Relaxed structures: MgPt6Ga

In MgPt6Ga, one Pt atom in 24 (next to 4 Mg and 8 Pt) was replaced by Al, Cu or Zn. All runs used one cell of 32 atoms, in which the atoms and the lattice relaxed.

MgPt6Ga (P4/mmm), relaxed in r2SCAN (our DFT code):
{"group": "P4/mmm", "cell": {"a": 3.922, "c": 7.821}, "sites": [["Ga", "1b", 0, 0, 0.5], ["Mg", "1a", 0, 0, 0], ["Pt", "1c", 0.5, 0.5, 0], ["Pt", "1d", 0.5, 0.5, 0.5], ["Pt", "4i", 0, 0.5, 0.2528]]}

MgPt6Ga (P4/mmm), relaxed in vdW-DF3-opt1 (Quantum ESPRESSO):
{"group": "P4/mmm", "cell": {"a": 3.918, "c": 7.819}, "sites": [["Ga", "1b", 0, 0, 0.5], ["Mg", "1a", 0, 0, 0], ["Pt", "1c", 0.5, 0.5, 0], ["Pt", "1d", 0.5, 0.5, 0.5], ["Pt", "4i", 0, 0.5, 0.2521]]}

Al substituting for Pt (next to 4 Mg and 8 Pt) in MgPt6Ga (P4/mmm), 1 in 24, relaxed in r2SCAN (our DFT code):
{"group": "I4/mmm", "cell": {"a": 7.879, "c": 15.483}, "sites": [["Al", "2b", 0, 0, 0.5], ["Ga", "8f", 0.25, 0.25, 0.25], ["Mg", "8h", 0.2416, 0.2416, 0], ["Pt", "2a", 0, 0, 0], ["Pt", "4c", 0, 0.5, 0], ["Pt", "4d", 0, 0.5, 0.25], ["Pt", "4e", 0, 0, 0.253], ["Pt", "16n", 0, 0.2472, 0.3786], ["Pt", "16n", 0, 0.2505, 0.1278]]}

Al substituting for Pt (next to 4 Mg and 8 Pt) in MgPt6Ga (P4/mmm), 1 in 24, relaxed in PBEsol (our DFT code):
{"group": "I4/mmm", "cell": {"a": 7.842, "c": 15.421}, "sites": [["Al", "2a", 0, 0, 0], ["Ga", "8f", 0.25, 0.25, 0.25], ["Mg", "8h", 0.2422, 0.2422, 0.5], ["Pt", "2b", 0, 0, 0.5], ["Pt", "4c", 0, 0.5, 0], ["Pt", "4d", 0, 0.5, 0.25], ["Pt", "4e", 0, 0, 0.2472], ["Pt", "16n", 0, 0.2476, 0.1221], ["Pt", "16n", 0, 0.2504, 0.3723]]}

Al substituting for Pt (next to 4 Mg and 8 Pt) in MgPt6Ga (P4/mmm), 1 in 24, relaxed in vdW-DF3-opt1 (Quantum ESPRESSO):
{"group": "I4/mmm", "cell": {"a": 7.873, "c": 15.472}, "sites": [["Al", "2b", 0, 0, 0.5], ["Ga", "8f", 0.25, 0.25, 0.25], ["Mg", "8h", 0.2416, 0.2416, 0], ["Pt", "2a", 0, 0, 0], ["Pt", "4c", 0, 0.5, 0], ["Pt", "4d", 0, 0.5, 0.25], ["Pt", "4e", 0, 0, 0.253], ["Pt", "16n", 0, 0.2472, 0.3787], ["Pt", "16n", 0, 0.2505, 0.1275]]}

Al substituting for Pt (next to 4 Mg and 8 Pt) in MgPt6Ga (P4/mmm), 1 in 24, relaxed in HSE06 (our DFT code):
{"group": "I4/mmm", "cell": {"a": 7.86, "c": 15.46}, "sites": [["Al", "2b", 0, 0, 0.5], ["Ga", "8f", 0.25, 0.25, 0.25], ["Mg", "8h", 0.2413, 0.2413, 0], ["Pt", "2a", 0, 0, 0], ["Pt", "4c", 0, 0.5, 0], ["Pt", "4d", 0, 0.5, 0.25], ["Pt", "4e", 0, 0, 0.2528], ["Pt", "16n", 0, 0.2472, 0.3785], ["Pt", "16n", 0, 0.2505, 0.1276]]}

Cu substituting for Pt (next to 4 Mg and 8 Pt) in MgPt6Ga (P4/mmm), 1 in 24, relaxed in r2SCAN (our DFT code):
{"group": "I4/mmm", "cell": {"a": 7.847, "c": 15.549}, "sites": [["Cu", "2a", 0, 0, 0], ["Ga", "8f", 0.25, 0.25, 0.25], ["Mg", "8h", 0.2492, 0.2492, 0.5], ["Pt", "2b", 0, 0, 0.5], ["Pt", "4c", 0, 0.5, 0], ["Pt", "4d", 0, 0.5, 0.25], ["Pt", "4e", 0, 0, 0.2489], ["Pt", "16n", 0, 0.2475, 0.1245], ["Pt", "16n", 0, 0.2505, 0.3732]]}

Cu substituting for Pt (next to 4 Mg and 8 Pt) in MgPt6Ga (P4/mmm), 1 in 24, relaxed in PBEsol (our DFT code):
{"group": "I4/mmm", "cell": {"a": 7.811, "c": 15.483}, "sites": [["Cu", "2b", 0, 0, 0.5], ["Ga", "8f", 0.25, 0.25, 0.25], ["Mg", "8h", 0.2498, 0.2498, 0], ["Pt", "2a", 0, 0, 0], ["Pt", "4c", 0, 0.5, 0], ["Pt", "4d", 0, 0.5, 0.25], ["Pt", "4e", 0, 0, 0.251], ["Pt", "16n", 0, 0.2478, 0.3752], ["Pt", "16n", 0, 0.2504, 0.1267]]}

Cu substituting for Pt (next to 4 Mg and 8 Pt) in MgPt6Ga (P4/mmm), 1 in 24, relaxed in vdW-DF3-opt1 (Quantum ESPRESSO):
{"group": "I4/mmm", "cell": {"a": 7.839, "c": 15.538}, "sites": [["Cu", "2a", 0, 0, 0], ["Ga", "8f", 0.25, 0.25, 0.25], ["Mg", "8h", 0.2495, 0.2495, 0.5], ["Pt", "2b", 0, 0, 0.5], ["Pt", "4c", 0, 0.5, 0], ["Pt", "4d", 0, 0.5, 0.25], ["Pt", "4e", 0, 0, 0.2489], ["Pt", "16n", 0, 0.2475, 0.1242], ["Pt", "16n", 0, 0.2504, 0.3735]]}

Cu substituting for Pt (next to 4 Mg and 8 Pt) in MgPt6Ga (P4/mmm), 1 in 24, relaxed in HSE06 (our DFT code):
{"group": "I4/mmm", "cell": {"a": 7.831, "c": 15.532}, "sites": [["Cu", "2b", 0, 0, 0.5], ["Ga", "8f", 0.25, 0.25, 0.25], ["Mg", "8h", 0.2494, 0.2494, 0], ["Pt", "2a", 0, 0, 0], ["Pt", "4c", 0, 0.5, 0], ["Pt", "4d", 0, 0.5, 0.25], ["Pt", "4e", 0, 0, 0.2507], ["Pt", "16n", 0, 0.2478, 0.3748], ["Pt", "16n", 0, 0.2506, 0.1267]]}

Zn substituting for Pt (next to 4 Mg and 8 Pt) in MgPt6Ga (P4/mmm), 1 in 24, relaxed in r2SCAN (our DFT code):
{"group": "I4/mmm", "cell": {"a": 7.865, "c": 15.532}, "sites": [["Ga", "8f", 0.25, 0.25, 0.25], ["Mg", "8h", 0.2454, 0.2454, 0.5], ["Pt", "2b", 0, 0, 0.5], ["Pt", "4c", 0, 0.5, 0], ["Pt", "4d", 0, 0.5, 0.25], ["Pt", "4e", 0, 0, 0.2482], ["Pt", "16n", 0, 0.248, 0.1239], ["Pt", "16n", 0, 0.2504, 0.3727], ["Zn", "2a", 0, 0, 0]]}

Zn substituting for Pt (next to 4 Mg and 8 Pt) in MgPt6Ga (P4/mmm), 1 in 24, relaxed in PBEsol (our DFT code):
{"group": "I4/mmm", "cell": {"a": 7.829, "c": 15.467}, "sites": [["Ga", "8f", 0.25, 0.25, 0.25], ["Mg", "8h", 0.2461, 0.2461, 0], ["Pt", "2a", 0, 0, 0], ["Pt", "4c", 0, 0.5, 0], ["Pt", "4d", 0, 0.5, 0.25], ["Pt", "4e", 0, 0, 0.2516], ["Pt", "16n", 0, 0.2483, 0.3757], ["Pt", "16n", 0, 0.2503, 0.1271], ["Zn", "2b", 0, 0, 0.5]]}

Zn substituting for Pt (next to 4 Mg and 8 Pt) in MgPt6Ga (P4/mmm), 1 in 24, relaxed in vdW-DF3-opt1 (Quantum ESPRESSO):
{"group": "I4/mmm", "cell": {"a": 7.858, "c": 15.521}, "sites": [["Ga", "8f", 0.25, 0.25, 0.25], ["Mg", "8h", 0.2458, 0.2458, 0], ["Pt", "2a", 0, 0, 0], ["Pt", "4c", 0, 0.5, 0], ["Pt", "4d", 0, 0.5, 0.25], ["Pt", "4e", 0, 0, 0.2517], ["Pt", "16n", 0, 0.248, 0.3763], ["Pt", "16n", 0, 0.2504, 0.1269], ["Zn", "2b", 0, 0, 0.5]]}

Zn substituting for Pt (next to 4 Mg and 8 Pt) in MgPt6Ga (P4/mmm), 1 in 24, relaxed in HSE06 (our DFT code):
{"group": "I4/mmm", "cell": {"a": 7.849, "c": 15.512}, "sites": [["Ga", "8f", 0.25, 0.25, 0.25], ["Mg", "8h", 0.2449, 0.2449, 0], ["Pt", "2a", 0, 0, 0], ["Pt", "4c", 0, 0.5, 0], ["Pt", "4d", 0, 0.5, 0.25], ["Pt", "4e", 0, 0, 0.2515], ["Pt", "16n", 0, 0.2482, 0.3758], ["Pt", "16n", 0, 0.2505, 0.1272], ["Zn", "2b", 0, 0, 0.5]]}
